Relaxed structures: Ti2NbRu3

The amount of Pd in Ti2NbRu3 was varied, by putting it in place of one Ru atom (site 3 of 4) in cells of 48, 24 and 12 atoms. In each cell the atoms and the lattice relaxed.

Ti2NbRu3 (P4/mmm), relaxed in r2SCAN (our DFT code):
{"group": "P4/mmm", "cell": {"a": 3.072, "c": 18.876}, "sites": [["Nb", "2g", 0, 0, 0.4115], ["Ru", "1c", 0.5, 0.5, 0], ["Ru", "1d", 0.5, 0.5, 0.5], ["Ru", "2h", 0.5, 0.5, 0.1624], ["Ru", "2h", 0.5, 0.5, 0.3235], ["Ti", "2g", 0, 0, 0.081], ["Ti", "2g", 0, 0, 0.2429]]}

Ti2NbRu3 (P4/mmm), relaxed in PBEsol (our DFT code):
{"group": "P4/mmm", "cell": {"a": 3.049, "c": 18.794}, "sites": [["Nb", "2g", 0, 0, 0.4113], ["Ru", "1c", 0.5, 0.5, 0], ["Ru", "1d", 0.5, 0.5, 0.5], ["Ru", "2h", 0.5, 0.5, 0.1622], ["Ru", "2h", 0.5, 0.5, 0.323], ["Ti", "2g", 0, 0, 0.0808], ["Ti", "2g", 0, 0, 0.2426]]}

Ti2NbRu3 (P4/mmm), relaxed in LDA (VASP):
{"group": "P4/mmm", "cell": {"a": 3.027, "c": 18.667}, "sites": [["Nb", "2g", 0, 0, 0.4111], ["Ru", "1c", 0.5, 0.5, 0], ["Ru", "1d", 0.5, 0.5, 0.5], ["Ru", "2h", 0.5, 0.5, 0.1619], ["Ru", "2h", 0.5, 0.5, 0.3223], ["Ti", "2g", 0, 0, 0.0807], ["Ti", "2g", 0, 0, 0.2423]]}

Ti2NbRu3 (P4/mmm), relaxed in r2SCAN+rVV10 (our DFT code):
{"group": "P4/mmm", "cell": {"a": 3.064, "c": 18.822}, "sites": [["Nb", "2g", 0, 0, 0.4115], ["Ru", "1c", 0.5, 0.5, 0], ["Ru", "1d", 0.5, 0.5, 0.5], ["Ru", "2h", 0.5, 0.5, 0.1624], ["Ru", "2h", 0.5, 0.5, 0.3235], ["Ti", "2g", 0, 0, 0.081], ["Ti", "2g", 0, 0, 0.2429]]}

Ti2NbRu3 (P4/mmm), relaxed in mBEEF (VASP):
{"group": "P4/mmm", "cell": {"a": 3.064, "c": 18.761}, "sites": [["Nb", "2g", 0, 0, 0.4121], ["Ru", "1c", 0.5, 0.5, 0], ["Ru", "1d", 0.5, 0.5, 0.5], ["Ru", "2h", 0.5, 0.5, 0.163], ["Ru", "2h", 0.5, 0.5, 0.3246], ["Ti", "2g", 0, 0, 0.0814], ["Ti", "2g", 0, 0, 0.2441]]}

Ti2NbRu3 (P4/mmm), relaxed in HSE06 (our DFT code):
{"group": "P4/mmm", "cell": {"a": 3.072, "c": 18.631}, "sites": [["Nb", "2g", 0, 0, 0.4123], ["Ru", "1c", 0.5, 0.5, 0], ["Ru", "1d", 0.5, 0.5, 0.5], ["Ru", "2h", 0.5, 0.5, 0.1634], ["Ru", "2h", 0.5, 0.5, 0.3258], ["Ti", "2g", 0, 0, 0.0815], ["Ti", "2g", 0, 0, 0.2444]]}

Ti2NbRu3 (P4/mmm), relaxed in vdW-DF-cx (SIESTA):
{"group": "P4/mmm", "cell": {"a": 3.059, "c": 18.869}, "sites": [["Nb", "2g", 0, 0, 0.4113], ["Ru", "1c", 0.5, 0.5, 0], ["Ru", "1d", 0.5, 0.5, 0.5], ["Ru", "2h", 0.5, 0.5, 0.1622], ["Ru", "2h", 0.5, 0.5, 0.3228], ["Ti", "2g", 0, 0, 0.0809], ["Ti", "2g", 0, 0, 0.2427]]}

Pd substituting for Ru (site 3 of 4) in Ti2NbRu3 (P4/mmm), 4.17% Pd, relaxed in r2SCAN (our DFT code) (doubtful: the cells may differ in a second way, such as a distortion that only some of them made, so their differences needn't come from the stated change):
{"group": "I4/mmm", "cell": {"a": 6.142, "c": 37.903}, "sites": [["Nb", "16m", 0.2427, 0.2427, 0.2941], ["Pd", "2b", 0, 0, 0.5], ["Ru", "2a", 0, 0, 0], ["Ru", "4c", 0, 0.5, 0], ["Ru", "4d", 0, 0.5, 0.25], ["Ru", "4e", 0, 0, 0.0812], ["Ru", "4e", 0, 0, 0.1622], ["Ru", "4e", 0, 0, 0.2444], ["Ru", "4e", 0, 0, 0.3405], ["Ru", "4e", 0, 0, 0.4195], ["Ru", "8g", 0, 0.5, 0.0811], ["Ru", "8g", 0, 0.5, 0.1618], ["Ti", "16m", 0.2474, 0.2474, 0.041], ["Ti", "16m", 0.2494, 0.2494, 0.1217]]}

Pd substituting for Ru (site 3 of 4) in Ti2NbRu3 (P4/mmm), 4.17% Pd, relaxed in PBEsol (our DFT code) (doubtful: the cells may differ in a second way, such as a distortion that only some of them made, so their differences needn't come from the stated change):
{"group": "I4/mmm", "cell": {"a": 6.098, "c": 37.701}, "sites": [["Nb", "16m", 0.2428, 0.2428, 0.2941], ["Pd", "2b", 0, 0, 0.5], ["Ru", "2a", 0, 0, 0], ["Ru", "4c", 0, 0.5, 0], ["Ru", "4d", 0, 0.5, 0.25], ["Ru", "4e", 0, 0, 0.0812], ["Ru", "4e", 0, 0, 0.1622], ["Ru", "4e", 0, 0, 0.2448], ["Ru", "4e", 0, 0, 0.3406], ["Ru", "4e", 0, 0, 0.4195], ["Ru", "8g", 0, 0.5, 0.0811], ["Ru", "8g", 0, 0.5, 0.1615], ["Ti", "16m", 0.2473, 0.2473, 0.041], ["Ti", "16m", 0.2494, 0.2494, 0.1217]]}

Pd substituting for Ru (site 3 of 4) in Ti2NbRu3 (P4/mmm), 4.17% Pd, relaxed in r2SCAN+rVV10 (our DFT code) (doubtful: the cells may differ in a second way, such as a distortion that only some of them made, so their differences needn't come from the stated change):
{"group": "I4/mmm", "cell": {"a": 6.126, "c": 37.8}, "sites": [["Nb", "16m", 0.2426, 0.2426, 0.2941], ["Pd", "2b", 0, 0, 0.5], ["Ru", "2a", 0, 0, 0], ["Ru", "4c", 0, 0.5, 0], ["Ru", "4d", 0, 0.5, 0.25], ["Ru", "4e", 0, 0, 0.0812], ["Ru", "4e", 0, 0, 0.1622], ["Ru", "4e", 0, 0, 0.2445], ["Ru", "4e", 0, 0, 0.3406], ["Ru", "4e", 0, 0, 0.4195], ["Ru", "8g", 0, 0.5, 0.0812], ["Ru", "8g", 0, 0.5, 0.1618], ["Ti", "16m", 0.2474, 0.2474, 0.041], ["Ti", "16m", 0.2493, 0.2493, 0.1217]]}

Pd substituting for Ru (site 3 of 4) in Ti2NbRu3 (P4/mmm), 8.33% Pd, relaxed in r2SCAN (our DFT code):
{"group": "I4/mmm", "cell": {"a": 4.34, "c": 38.085}, "sites": [["Nb", "8g", 0, 0.5, 0.2058], ["Pd", "2a", 0, 0, 0], ["Ru", "2b", 0, 0, 0.5], ["Ru", "4e", 0, 0, 0.0818], ["Ru", "4e", 0, 0, 0.1619], ["Ru", "4e", 0, 0, 0.2506], ["Ru", "4e", 0, 0, 0.3383], ["Ru", "4e", 0, 0, 0.4185], ["Ti", "8g", 0, 0.5, 0.0418], ["Ti", "8g", 0, 0.5, 0.122]]}

Pd substituting for Ru (site 3 of 4) in Ti2NbRu3 (P4/mmm), 8.33% Pd, relaxed in PBEsol (our DFT code):
{"group": "I4/mmm", "cell": {"a": 4.303, "c": 37.985}, "sites": [["Nb", "8g", 0, 0.5, 0.2057], ["Pd", "2a", 0, 0, 0], ["Ru", "2b", 0, 0, 0.5], ["Ru", "4e", 0, 0, 0.0816], ["Ru", "4e", 0, 0, 0.1615], ["Ru", "4e", 0, 0, 0.2504], ["Ru", "4e", 0, 0, 0.3387], ["Ru", "4e", 0, 0, 0.4186], ["Ti", "8g", 0, 0.5, 0.0418], ["Ti", "8g", 0, 0.5, 0.1219]]}

Pd substituting for Ru (site 3 of 4) in Ti2NbRu3 (P4/mmm), 8.33% Pd, relaxed in r2SCAN+rVV10 (our DFT code):
{"group": "I4/mmm", "cell": {"a": 4.329, "c": 37.968}, "sites": [["Nb", "8g", 0, 0.5, 0.2058], ["Pd", "2a", 0, 0, 0], ["Ru", "2b", 0, 0, 0.5], ["Ru", "4e", 0, 0, 0.0817], ["Ru", "4e", 0, 0, 0.1619], ["Ru", "4e", 0, 0, 0.2505], ["Ru", "4e", 0, 0, 0.3383], ["Ru", "4e", 0, 0, 0.4185], ["Ti", "8g", 0, 0.5, 0.0418], ["Ti", "8g", 0, 0.5, 0.122]]}

Pd substituting for Ru (site 3 of 4) in Ti2NbRu3 (P4/mmm), 16.7% Pd, relaxed in r2SCAN (our DFT code):
12
Lattice="3.0651 0 0 0 3.0651 0 0 0 19.2387" pbc="T T T"
Pd 1.533 1.533 0
Ti 0 0 1.687
Ru 1.533 1.533 3.198
Ti 0 0 4.743
Ru 1.533 1.533 6.262
Nb 0 0 7.934
Ru 1.533 1.533 9.619
Nb 0 0 11.305
Ru 1.533 1.533 12.977
Ti 0 0 14.496
Ru 1.533 1.533 16.041
Ti 0 0 17.551

Pd substituting for Ru (site 3 of 4) in Ti2NbRu3 (P4/mmm), 16.7% Pd, relaxed in PBEsol (our DFT code):
12
Lattice="3.0407 0 0 0 3.0407 0 0 0 19.1683" pbc="T T T"
Pd 1.52 1.52 0
Ti 0 0 1.682
Ru 1.52 1.52 3.186
Ti 0 0 4.721
Ru 1.52 1.52 6.229
Nb 0 0 7.902
Ru 1.52 1.52 9.584
Nb 0 0 11.266
Ru 1.52 1.52 12.939
Ti 0 0 14.447
Ru 1.52 1.52 15.983
Ti 0 0 17.487

Pd substituting for Ru (site 3 of 4) in Ti2NbRu3 (P4/mmm), 16.7% Pd, relaxed in LDA (VASP):
12
Lattice="3.0213 0 0 0 3.0213 0 0 0 18.9789" pbc="T T T"
Pd 1.511 1.511 0
Ti 0 0 1.649
Ru 1.511 1.511 3.133
Ti 0 0 4.657
Ru 1.511 1.511 6.144
Nb 0 0 7.816
Ru 1.511 1.511 9.489
Nb 0 0 11.163
Ru 1.511 1.511 12.835
Ti 0 0 14.322
Ru 1.511 1.511 15.846
Ti 0 0 17.33

Pd substituting for Ru (site 3 of 4) in Ti2NbRu3 (P4/mmm), 16.7% Pd, relaxed in r2SCAN+rVV10 (our DFT code):
12
Lattice="3.061 0 0 0 3.061 0 0 0 19.1221" pbc="T T T"
Pd 1.53 1.53 0
Ti 0 0 1.664
Ru 1.53 1.53 3.166
Ti 0 0 4.705
Ru 1.53 1.53 6.217
Nb 0 0 7.884
Ru 1.53 1.53 9.561
Nb 0 0 11.238
Ru 1.53 1.53 12.905
Ti 0 0 14.417
Ru 1.53 1.53 15.956
Ti 0 0 17.458

Pd substituting for Ru (site 3 of 4) in Ti2NbRu3 (P4/mmm), 16.7% Pd, relaxed in mBEEF (VASP):
12
Lattice="3.0639 0 0 0 3.0639 0 0 0 19.0091" pbc="T T T"
Pd 1.532 1.532 0
Ti 0 0 1.658
Ru 1.532 1.532 3.172
Ti 0 0 4.695
Ru 1.532 1.532 6.216
Nb 0 0 7.85
Ru 1.532 1.532 9.505
Nb 0 0 11.16
Ru 1.532 1.532 12.793
Ti 0 0 14.315
Ru 1.532 1.532 15.838
Ti 0 0 17.351

Pd substituting for Ru (site 3 of 4) in Ti2NbRu3 (P4/mmm), 16.7% Pd, relaxed in HSE06 (our DFT code):
12
Lattice="3.0466 0 0 0 3.0466 0 0 0 19.309" pbc="T T T"
Pd 1.523 1.523 0
Ti 0 0 1.75
Ru 1.523 1.523 3.283
Ti 0 0 4.821
Ru 1.523 1.523 6.341
Nb 0 0 7.986
Ru 1.523 1.523 9.654
Nb 0 0 11.323
Ru 1.523 1.523 12.968
Ti 0 0 14.488
Ru 1.523 1.523 16.026
Ti 0 0 17.559

Pd substituting for Ru (site 3 of 4) in Ti2NbRu3 (P4/mmm), 16.7% Pd, relaxed in vdW-DF-cx (SIESTA):
12
Lattice="3.0489 0 0 0 3.0489 0 0 0 19.2508" pbc="T T T"
Pd 1.524 1.524 0
Ti 0 0 1.684
Ru 1.524 1.524 3.198
Ti 0 0 4.742
Ru 1.524 1.524 6.253
Nb 0 0 7.938
Ru 1.524 1.524 9.625
Nb 0 0 11.313
Ru 1.524 1.524 12.998
Ti 0 0 14.508
Ru 1.524 1.524 16.053
Ti 0 0 17.567
